Relaxed structures: Ba2LaRuO6

In Ba2LaRuO6, one Ru atom in 4 was replaced by Li, Al or Ga. All runs used one cell of 40 atoms, in which the atoms and the lattice relaxed.

Ba2LaRuO6 (R-3), spin-polarized, not the ground state, relaxed in HSE12:
{"group": "R-3", "cell": {"a": 6.05, "c": 14.615}, "sites": [["Ba", "6c", 0, 0, 0.252], ["La", "3a", 0, 0, 0], ["O", "18f", 0.0345, 0.5612, 0.2431], ["Ru", "3b", 0, 0, 0.5]]}

Li substituting for Ru in Ba2LaRuO6 (R-3), 1 in 4, spin-polarized, not the ground state, relaxed in r2SCAN:
{"group": "R-3", "cell": {"a": 12.19, "c": 14.652}, "sites": [["Ba", "6c", 0, 0, 0.2592], ["Ba", "18f", 0.0077, 0.5036, 0.2499], ["La", "3a", 0, 0, 0], ["La", "9e", 0, 0.5, 0], ["Li", "3b", 0, 0, 0.5], ["O", "18f", 0.0191, 0.2835, 0.7571], ["O", "18f", 0.0192, 0.7836, 0.7569], ["O", "18f", 0.0629, 0.8985, 0.4186], ["O", "18f", 0.0685, 0.1849, 0.9095], ["Ru", "9d", 0, 0.5, 0.5]]}

Li substituting for Ru in Ba2LaRuO6 (R-3), 1 in 4, spin-polarized, not the ground state, relaxed in PBEsol:
{"group": "R-3", "cell": {"a": 12.13, "c": 14.472}, "sites": [["Ba", "6c", 0, 0, 0.266], ["Ba", "18f", 0.0107, 0.5046, 0.2488], ["La", "3a", 0, 0, 0], ["La", "9e", 0, 0.5, 0], ["Li", "3b", 0, 0, 0.5], ["O", "18f", 0.0191, 0.2868, 0.7579], ["O", "18f", 0.0212, 0.788, 0.7556], ["O", "18f", 0.0591, 0.8942, 0.4196], ["O", "18f", 0.0669, 0.1861, 0.9101], ["Ru", "9d", 0, 0.5, 0.5]]}

Li substituting for Ru in Ba2LaRuO6 (R-3), 1 in 4, spin-polarized, not the ground state, relaxed in r2SCAN+rVV10:
{"group": "R-3", "cell": {"a": 12.144, "c": 14.589}, "sites": [["Ba", "6c", 0, 0, 0.2586], ["Ba", "18f", 0.0085, 0.504, 0.2498], ["La", "3a", 0, 0, 0], ["La", "9e", 0, 0.5, 0], ["Li", "3b", 0, 0, 0.5], ["O", "18f", 0.0179, 0.783, 0.7579], ["O", "18f", 0.02, 0.2841, 0.7557], ["O", "18f", 0.0641, 0.9004, 0.419], ["O", "18f", 0.0667, 0.1847, 0.9094], ["Ru", "9d", 0, 0.5, 0.5]]}

Al substituting for Ru in Ba2LaRuO6 (R-3), 1 in 4, spin-polarized, not the ground state, relaxed in r2SCAN:
{"group": "R-3", "cell": {"a": 12.116, "c": 14.677}, "sites": [["Al", "3b", 0, 0, 0.5], ["Ba", "6c", 0, 0, 0.2612], ["Ba", "18f", 0.0162, 0.5082, 0.2478], ["La", "3a", 0, 0, 0], ["La", "9e", 0, 0.5, 0], ["O", "18f", 0.0142, 0.7776, 0.7616], ["O", "18f", 0.0227, 0.2817, 0.7528], ["O", "18f", 0.0659, 0.1853, 0.9082], ["O", "18f", 0.0664, 0.9144, 0.4235], ["Ru", "9d", 0, 0.5, 0.5]]}

Al substituting for Ru in Ba2LaRuO6 (R-3), 1 in 4, spin-polarized, not the ground state, relaxed in PBEsol:
{"group": "R-3", "cell": {"a": 12.044, "c": 14.52}, "sites": [["Al", "3b", 0, 0, 0.5], ["Ba", "6c", 0, 0, 0.2622], ["Ba", "18f", 0.0167, 0.5084, 0.2483], ["La", "3a", 0, 0, 0], ["La", "9e", 0, 0.5, 0], ["O", "18f", 0.0147, 0.7808, 0.7607], ["O", "18f", 0.0227, 0.285, 0.7525], ["O", "18f", 0.0633, 0.1854, 0.9086], ["O", "18f", 0.0637, 0.9113, 0.4229], ["Ru", "9d", 0, 0.5, 0.5]]}

Al substituting for Ru in Ba2LaRuO6 (R-3), 1 in 4, spin-polarized, not the ground state, relaxed in r2SCAN+rVV10:
{"group": "R-3", "cell": {"a": 12.077, "c": 14.611}, "sites": [["Al", "3b", 0, 0, 0.5], ["Ba", "6c", 0, 0, 0.2605], ["Ba", "18f", 0.0158, 0.5078, 0.248], ["La", "3a", 0, 0, 0], ["La", "9e", 0, 0.5, 0], ["O", "18f", 0.0138, 0.778, 0.7618], ["O", "18f", 0.023, 0.2826, 0.7524], ["O", "18f", 0.0645, 0.185, 0.9083], ["O", "18f", 0.0661, 0.9142, 0.4235], ["Ru", "9d", 0, 0.5, 0.5]]}

Al substituting for Ru in Ba2LaRuO6 (R-3), 1 in 4, spin-polarized, not the ground state, relaxed in HSE12:
{"group": "R-3", "cell": {"a": 12.049, "c": 14.642}, "sites": [["Al", "3b", 0, 0, 0.5], ["Ba", "6c", 0, 0, 0.2625], ["Ba", "18f", 0.019, 0.51, 0.2473], ["La", "3a", 0, 0, 0], ["La", "9e", 0, 0.5, 0], ["O", "18f", 0.0152, 0.7772, 0.7618], ["O", "18f", 0.0239, 0.2811, 0.7526], ["O", "18f", 0.067, 0.1855, 0.9065], ["O", "18f", 0.0679, 0.9153, 0.4234], ["Ru", "9d", 0, 0.5, 0.5]]}

Ga substituting for Ru in Ba2LaRuO6 (R-3), 1 in 4, spin-polarized, not the ground state, relaxed in r2SCAN:
{"group": "R-3", "cell": {"a": 12.15, "c": 14.687}, "sites": [["Ba", "6c", 0, 0, 0.2579], ["Ba", "18f", 0.0104, 0.5051, 0.2495], ["Ga", "3b", 0, 0, 0.5], ["La", "3a", 0, 0, 0], ["La", "9e", 0, 0.5, 0], ["O", "18f", 0.0158, 0.7794, 0.7598], ["O", "18f", 0.021, 0.2821, 0.7544], ["O", "18f", 0.0631, 0.908, 0.4217], ["O", "18f", 0.0667, 0.1846, 0.9088], ["Ru", "9d", 0, 0.5, 0.5]]}

Ga substituting for Ru in Ba2LaRuO6 (R-3), 1 in 4, spin-polarized, not the ground state, relaxed in PBEsol:
{"group": "R-3", "cell": {"a": 12.095, "c": 14.515}, "sites": [["Ba", "6c", 0, 0, 0.2624], ["Ba", "18f", 0.0117, 0.5052, 0.2493], ["Ga", "3b", 0, 0, 0.5], ["La", "3a", 0, 0, 0], ["La", "9e", 0, 0.5, 0], ["O", "18f", 0.0187, 0.7847, 0.7573], ["O", "18f", 0.0198, 0.2857, 0.7563], ["O", "18f", 0.0566, 0.9012, 0.4206], ["O", "18f", 0.066, 0.1855, 0.9096], ["Ru", "9d", 0, 0.5, 0.5]]}

Ga substituting for Ru in Ba2LaRuO6 (R-3), 1 in 4, spin-polarized, not the ground state, relaxed in r2SCAN+rVV10:
{"group": "R-3", "cell": {"a": 12.105, "c": 14.619}, "sites": [["Ba", "6c", 0, 0, 0.257], ["Ba", "18f", 0.01, 0.505, 0.2497], ["Ga", "3b", 0, 0, 0.5], ["La", "3a", 0, 0, 0], ["La", "9e", 0, 0.5, 0], ["O", "18f", 0.0149, 0.7794, 0.7603], ["O", "18f", 0.0215, 0.2827, 0.7536], ["O", "18f", 0.0636, 0.9086, 0.4218], ["O", "18f", 0.0653, 0.1844, 0.909], ["Ru", "9d", 0, 0.5, 0.5]]}
